Relaxed structures: BiSbO4

A uniaxial stress strained BiSbO4 along [001]. Positive strain is tensile. Indices refer to the conventional cell of the ordered crystal (Cmmm). On the tetragonal axes of the simpler crystal in which Sb and Bi aren't told apart, [001] is of the type <001>. The atoms and the rest of the lattice relaxed, so that the only stress is the imposed one.

BiSbO4 (Cmmm), +0.8% uniaxial strain along [001], relaxed in PBE (VASP):
{"group": "Cmmm", "cell": {"a": 7.174, "b": 7.419, "c": 3.336}, "sites": [["Bi", "2c", 0, 0.5, 0.5], ["O", "4g", 0.2252, 0.5, 0], ["O", "4j", 0, 0.1736, 0.5], ["Sb", "2a", 0, 0, 0]]}

BiSbO4 (Cmmm), +1.6% uniaxial strain along [001], relaxed in PBE (VASP):
{"group": "Cmmm", "cell": {"a": 7.152, "b": 7.405, "c": 3.363}, "sites": [["Bi", "2c", 0, 0.5, 0.5], ["O", "4g", 0.2246, 0.5, 0], ["O", "4j", 0, 0.1735, 0.5], ["Sb", "2a", 0, 0, 0]]}

BiSbO4 (Cmmm), +2.4% uniaxial strain along [001], relaxed in PBE (VASP):
{"group": "Cmmm", "cell": {"a": 7.131, "b": 7.391, "c": 3.389}, "sites": [["Bi", "2c", 0, 0.5, 0.5], ["O", "4g", 0.2239, 0.5, 0], ["O", "4j", 0, 0.1733, 0.5], ["Sb", "2a", 0, 0, 0]]}

BiSbO4 (Cmmm), +2.4% uniaxial strain along [001], other dimensions held, relaxed in PBE (VASP):
{"group": "Cmmm", "cell": {"a": 7.195, "b": 7.434, "c": 3.389}, "sites": [["Bi", "2c", 0, 0.5, 0.5], ["O", "4g", 0.2247, 0.5, 0], ["O", "4j", 0, 0.173, 0.5], ["Sb", "2a", 0, 0, 0]]}
